Relaxed structures: PtTe5

In PtTe5 at 1.5 GPa, every Pt atom was replaced by Ni, Ru, Rh or Pd. Each began in the structure of PtTe5, and the atoms and the lattice relaxed at 1.5 GPa within its symmetry.

PtTe5 (Cmmm), at 1.5 GPa, relaxed in LDA (SIESTA):
{"group": "Cmmm", "cell": {"a": 3.992, "b": 14.064, "c": 5.931}, "sites": [["Pt", "2a", 0, 0, 0], ["Te", "2d", 0, 0, 0.5], ["Te", "4i", 0, 0.3721, 0], ["Te", "4j", 0, 0.3383, 0.5]]}

NiTe5 (Cmmm), at 1.5 GPa, relaxed in r2SCAN+rVV10 (our DFT code):
{"group": "Cmmm", "cell": {"a": 3.899, "b": 14.474, "c": 5.916}, "sites": [["Ni", "2a", 0, 0, 0], ["Te", "2d", 0, 0, 0.5], ["Te", "4i", 0, 0.3818, 0], ["Te", "4j", 0, 0.3451, 0.5]]}

NiTe5 (Cmmm), at 1.5 GPa, relaxed in rVV10 (our DFT code):
{"group": "Cmmm", "cell": {"a": 3.987, "b": 14.532, "c": 6.037}, "sites": [["Ni", "2a", 0, 0, 0], ["Te", "2d", 0, 0, 0.5], ["Te", "4i", 0, 0.3805, 0], ["Te", "4j", 0, 0.3425, 0.5]]}

NiTe5 (Cmmm), at 1.5 GPa, relaxed in LDA (SIESTA):
{"group": "Cmmm", "cell": {"a": 3.852, "b": 14.296, "c": 5.869}, "sites": [["Ni", "2a", 0, 0, 0], ["Te", "2d", 0, 0, 0.5], ["Te", "4i", 0, 0.3815, 0], ["Te", "4j", 0, 0.3373, 0.5]]}

RuTe5 (Cmmm), at 1.5 GPa, relaxed in r2SCAN+rVV10 (our DFT code):
{"group": "Cmmm", "cell": {"a": 4.012, "b": 13.959, "c": 5.834}, "sites": [["Ru", "2a", 0, 0, 0], ["Te", "2d", 0, 0, 0.5], ["Te", "4i", 0, 0.3758, 0], ["Te", "4j", 0, 0.3334, 0.5]]}

RuTe5 (Cmmm), at 1.5 GPa, relaxed in rVV10 (our DFT code):
{"group": "Cmmm", "cell": {"a": 4.088, "b": 14.195, "c": 5.969}, "sites": [["Ru", "2a", 0, 0, 0], ["Te", "2d", 0, 0, 0.5], ["Te", "4i", 0, 0.3756, 0], ["Te", "4j", 0, 0.3325, 0.5]]}

RuTe5 (Cmmm), at 1.5 GPa, relaxed in LDA (SIESTA):
{"group": "Cmmm", "cell": {"a": 3.972, "b": 13.992, "c": 5.828}, "sites": [["Ru", "2a", 0, 0, 0], ["Te", "2d", 0, 0, 0.5], ["Te", "4i", 0, 0.3755, 0], ["Te", "4j", 0, 0.3323, 0.5]]}

RhTe5 (Cmmm), at 1.5 GPa, relaxed in r2SCAN+rVV10 (our DFT code):
{"group": "Cmmm", "cell": {"a": 4.004, "b": 14.072, "c": 5.888}, "sites": [["Rh", "2a", 0, 0, 0], ["Te", "2d", 0, 0, 0.5], ["Te", "4i", 0, 0.3761, 0], ["Te", "4j", 0, 0.3404, 0.5]]}

RhTe5 (Cmmm), at 1.5 GPa, relaxed in rVV10 (our DFT code):
{"group": "Cmmm", "cell": {"a": 4.098, "b": 14.227, "c": 6.009}, "sites": [["Rh", "2a", 0, 0, 0], ["Te", "2d", 0, 0, 0.5], ["Te", "4i", 0, 0.3756, 0], ["Te", "4j", 0, 0.3389, 0.5]]}

RhTe5 (Cmmm), at 1.5 GPa, relaxed in LDA (SIESTA):
{"group": "Cmmm", "cell": {"a": 3.995, "b": 13.91, "c": 5.874}, "sites": [["Rh", "2a", 0, 0, 0], ["Te", "2d", 0, 0, 0.5], ["Te", "4i", 0, 0.3752, 0], ["Te", "4j", 0, 0.3365, 0.5]]}

PdTe5 (Cmmm), at 1.5 GPa, relaxed in r2SCAN+rVV10 (our DFT code):
{"group": "Cmmm", "cell": {"a": 4.039, "b": 14.242, "c": 5.928}, "sites": [["Pd", "2a", 0, 0, 0], ["Te", "2d", 0, 0, 0.5], ["Te", "4i", 0, 0.3721, 0], ["Te", "4j", 0, 0.3449, 0.5]]}

PdTe5 (Cmmm), at 1.5 GPa, relaxed in rVV10 (our DFT code):
{"group": "Cmmm", "cell": {"a": 4.142, "b": 14.263, "c": 6.049}, "sites": [["Pd", "2a", 0, 0, 0], ["Te", "2d", 0, 0, 0.5], ["Te", "4i", 0, 0.3701, 0], ["Te", "4j", 0, 0.3423, 0.5]]}

PdTe5 (Cmmm), at 1.5 GPa, relaxed in LDA (SIESTA):
{"group": "Cmmm", "cell": {"a": 4.029, "b": 13.892, "c": 5.911}, "sites": [["Pd", "2a", 0, 0, 0], ["Te", "2d", 0, 0, 0.5], ["Te", "4i", 0, 0.3696, 0], ["Te", "4j", 0, 0.3388, 0.5]]}
